Relaxed structures: LuNbO4

Films of LuNbO4 with (001) faces were cut to different thicknesses. Each has the bulk's composition, and bare surfaces. Indices refer to the conventional cell of the ordered crystal (P2/c). The in-plane lattice was held at the bulk's, and all atoms relaxed.

LuNbO4 (P2/c), relaxed in PBEsol (VASP):
{"group": "P2/c", "cell": {"a": 5.044, "b": 5.337, "c": 5.228, "beta": 95.77}, "sites": [["Lu", "2f", 0.5, 0.2404, 0.25], ["Nb", "2e", 0, 0.2943, 0.75], ["O", "4g", 0.2391, 0.4418, 0.5183], ["O", "4g", 0.2505, 0.0735, 0.9079]]}

The (001) surface of LuNbO4 (P2/c), 5.2 Å film, relaxed in PBEsol (VASP):
12
Lattice="5.337 0 0 0 5.0444 0 0 0 18.0117" pbc="T T F"
O 2.545 1.665 6.759
O 0.122 4.651 6.758
Nb 1.334 0.636 7.677
Lu 4.002 3.158 7.752
O 0.248 1.939 8.558
O 2.42 4.378 8.558
O 2.917 1.94 9.454
O 5.089 4.378 9.454
Nb 4.003 0.637 10.334
Lu 1.335 3.159 10.259
O 5.215 1.666 11.254
O 2.792 4.652 11.253

The (001) surface of LuNbO4 (P2/c), 7.8 Å film, relaxed in PBEsol (VASP):
18
Lattice="5.337 0 0 0 5.0444 0 0 0 20.6127" pbc="T T F"
O 2.558 1.518 6.731
O 0.161 4.535 6.731
Nb 1.359 0.505 7.683
Lu 4.028 3.027 7.707
O 0.28 1.838 8.562
O 2.438 4.215 8.562
O 2.945 1.707 9.355
O 5.11 4.346 9.355
Nb 4.028 0.505 10.306
Lu 1.359 3.027 10.306
O 5.11 1.708 11.257
O 2.945 4.347 11.257
O 2.438 1.839 12.051
O 0.28 4.216 12.051
Nb 1.359 0.505 12.93
Lu 4.028 3.028 12.906
O 0.161 1.519 13.882
O 2.558 4.536 13.882

The (001) surface of LuNbO4 (P2/c), 10.4 Å film, relaxed in PBEsol (VASP):
24
Lattice="5.337 0 0 0 5.0444 0 0 0 23.2136" pbc="T T F"
O 2.547 1.401 6.708
O 0.139 4.439 6.719
Nb 1.343 0.404 7.667
Lu 4.005 2.926 7.698
O 0.282 1.758 8.534
O 2.393 4.094 8.559
O 2.938 1.578 9.32
O 5.054 4.258 9.339
Nb 3.98 0.388 10.334
Lu 1.327 2.91 10.256
O 5.06 1.617 11.267
O 2.934 4.183 11.293
O 2.403 1.608 11.92
O 0.277 4.175 11.947
Nb 1.357 0.359 12.88
Lu 4.01 2.882 12.958
O 0.283 1.533 13.875
O 2.399 4.213 13.894
O 2.944 1.698 14.655
O 5.055 4.033 14.68
Nb 3.994 0.343 15.547
Lu 1.332 2.865 15.516
O 5.198 1.353 16.494
O 2.79 4.39 16.506
